Crystal record: CrMnSeTe (P3m1)

This crystal was derived from CrFeSeTe (P3m1; itself made from CrTe by substitution) by replacing Fe by Mn.

Method
Quantum ESPRESSO relaxed the cell in PBEsol, with GBRV 1.5 ultrasoft PBEsol pseudopotentials, cutoffs of 45 Ry for the orbitals and 360 Ry for the density, and Gaussian smearing of 0.1 eV. That geometry also served for r2SCAN (VASP).

Computing times, on virtual CPUs of a shared server
Method | k-points | One run
PBEsol (Quantum ESPRESSO) | 11×11×7 | 82 s on 4 CPUs
r2SCAN (VASP) | 11×11×7 | not given
One run is the wall time to compute the 4-atom cell from scratch, at fixed geometry with those k-points, plus any analysis of its bands, orbitals and charges, which differs between methods.

The properties listed below are for a state without spin. A further run found that under PBEsol a magnetic state lies lower, so the missing moment comes from the set-up and isn't that functional's prediction. The formation energy's elemental references include antiferromagnetic fcc Mn. The Fermi velocity is from interpolated bands, which at times puts it 10 to 20% too low. The density of states is a broadened average over interpolated bands, and can be 20% or more from the value at the Fermi level itself. A review of the runs doubts the volume per atom, band gap, density of states, mean Fermi velocity and formation energy, as the run may have ended in a false, metastable or unconverged electronic or spin state.

Properties
Method | Formation energy (eV/atom) | Volume per atom (Å³) | Density of states at E_F (states/eV per atom) | Mean Fermi velocity (10⁵ m/s)
PBEsol | 0.076 | 16.30 | 1.13 | 1.9
r2SCAN | n/a | n/a | 1.00 | 2.1

It has no band gap in PBEsol, and the states at the Fermi level are mainly Cr d and Mn d. Local-orbital PBE in the program CP2K has no result, as it didn't converge within the allowed steps. The machine-learned potential MACE-MPA-0 has no result, as it relaxes the crystal to another structure.

Stability
In PBEsol it is unstable against its elements, as long as it has no moment.

Structure
The crystal is trigonal (P3m1). Its primitive cell in JSON:
{"lattice_angstrom": [[3.9305, 0.0, 0.0], [-1.9653, 3.4039, 0.0], [0.0, 0.0, 4.872]], "species": ["Cr", "Mn", "Se", "Te"], "fractional": [[0.0, 0.0, 0.0324], [0.0, 0.0, 0.4754], [0.6667, 0.3333, 0.249], [0.3333, 0.6667, 0.7431]]}